Hf3InO (Cmcm)

This crystal was built from Ti3InO (Cmcm) by replacing Ti by Hf.

How was it computed?
The geometry is from r2SCAN (VASP, 520 eV cutoff) under symmetry constraints. Values from the machine-learned potential MACE-MPA-0 follow a separate relaxation.

Computing times, on virtual CPUs of a shared Intel Xeon server
Method | k-points | One run
r2SCAN (VASP) | 11×11×4 | not given
r2SCAN (GPAW) | 11×11×4 | 30 min on 8 CPUs
MACE-MPA-0 | n/a | under 1 s on 1 CPU
One run is the wall time to compute the 10-atom cell from scratch, at fixed geometry with those k-points, plus any analysis of its bands, orbitals and charges, which differs between methods.

The density of states is a broadened average over interpolated bands, and can be 20% or more from the value at the Fermi level itself.

What does the calculation predict?
Formation energy (eV/atom): r2SCAN gives −1.214, MACE-MPA-0 gives −1.132
Volume per atom (Å³): r2SCAN gives 17.60, MACE-MPA-0 gives 17.59
Bulk modulus (GPa): MACE-MPA-0 gives 137
Density of states at E_F (states/eV per atom): r2SCAN gives 0.43

It has no band gap in r2SCAN, and the states at the Fermi level are mainly Hf d.

What is known of its stability?
At 0 K, MACE-MPA-0 finds it unstable, with imaginary vibration in a supercell of 40 atoms (down to 41i cm⁻¹).

Where are the atoms?
The crystal is orthorhombic, Cmcm (No. 63), with a = 3.263 Å, b = 11.492 Å, c = 9.386 Å. Its sites are O 4a (0, 0, 0); Hf 4c (0, 0.0275, 3/4), 8f (0, 0.6278, 0.023); In 4c (0, 0.2478, 1/4).